Trigonal Cd3HgBe2Te6 from first principles

Cd3HgBe2Te6 was modelled from Cd3HgZn2Te6 (P3m1; itself made from CdTe by substitution) by replacing Zn by Be.

How was it computed?
We optimised the atoms and lattice with plane-wave HSE06 in our DFT code, keeping the symmetry. For comparison we relaxed it with r2SCAN (our DFT code) and the machine-learned potential SevenNet-0+D3(BJ).

Computing times, on virtual CPUs of a shared AMD EPYC server
Method | k-points | One run
HSE06 (our DFT code) | 4×4×1 | 81 s on 2 CPUs
r2SCAN (our DFT code) | 7×7×1 | 65 s on 1 CPU
r2SCAN+rVV10 (our DFT code) | 7×7×1 | 49 s on 1 CPU
CAM-B3LYP (our DFT code) | 4×4×1 | 86 s on 2 CPUs
G0W0@r2SCAN (VASP) | 3×3×1 | not given
evGW0@PBEsol (VASP) | 3×3×1 | not given
SevenNet-0+D3(BJ) | n/a | under 1 s on 1 CPU
One run is the wall time to compute the 12-atom cell from scratch, at fixed geometry with those k-points, plus any analysis of its bands, orbitals and charges, which differs between methods. Semilocal runs correct the energies, forces and stresses of HSE06 (our DFT code) and CAM-B3LYP (our DFT code) for a coarse k-mesh, and a single run's time leaves them out.

Spin-orbit coupling is left out of the properties listed below, though the crystal holds Hg and Te. The HSE06 k-mesh is coarse, which can put its gap about 0.05 eV off.

Where are the atoms?
Trigonal, P3m1 (No. 156), with a = 4.411 Å, c = 21.986 Å
Be 1b (1/3, 2/3, 0.1738), 1a (0, 0, 0.4947)
Cd 1a (0, 0, 0.0142), 1c (2/3, 1/3, 0.3353), 1b (1/3, 2/3, 0.6561)
Te 1a (0, 0, 0.1424), 1b (1/3, 2/3, 0.2837), 1c (2/3, 1/3, 0.4633), 1a (0, 0, 0.6046), 1b (1/3, 2/3, 0.7836), 1c (2/3, 1/3, 0.9625)
Hg 1c (2/3, 1/3, 0.8357)

What is known of its stability?
At 0 K, HSE06 finds no imaginary vibration at the zone centre.

What does the calculation predict?
Band gap (eV): HSE06 gives 1.32, r2SCAN gives 0.91
Formation energy (eV/atom): HSE06 gives −0.422, r2SCAN gives −0.387, SevenNet-0+D3(BJ) gives −0.240
Volume per atom (Å³): HSE06 gives 30.88, r2SCAN gives 30.99, SevenNet-0+D3(BJ) gives 29.84
Bulk modulus (GPa): SevenNet-0+D3(BJ) gives 47

In HSE06 the gap is direct. The self-consistent evGW0@PBEsol in the program VASP gives a band gap of 1.23 eV. CAM-B3LYP typically makes a semiconductor's gap 2.5 eV too wide. The hybrid CAM-B3LYP in our DFT code disagrees on the band gap, giving 3.67 eV. PBEsol in our DFT code disagrees on the band gap, giving 0.53 eV.